Relaxed structures: InAlN2

In InAlN2, every Al atom was replaced by B, Sc or Ga. Each began in the structure of InAlN2, and the atoms and the lattice relaxed within its symmetry.

InScN2 (I-42d), relaxed in PBE (VASP):
{"group": "I-42d", "cell": {"a": 4.957, "c": 9.991}, "sites": [["In", "4b", 0, 0, 0.5], ["N", "8d", 0.2353, 0.25, 0.125], ["Sc", "4a", 0, 0, 0]]}

InGaN2 (I-42d), held on the lattice of InAlN2, relaxed in PBE (VASP):
{"group": "I-42d", "cell": {"a": 4.745, "c": 9.276}, "sites": [["Ga", "4a", 0, 0, 0], ["In", "4b", 0, 0, 0.5], ["N", "8d", 0.2139, 0.25, 0.125]]}
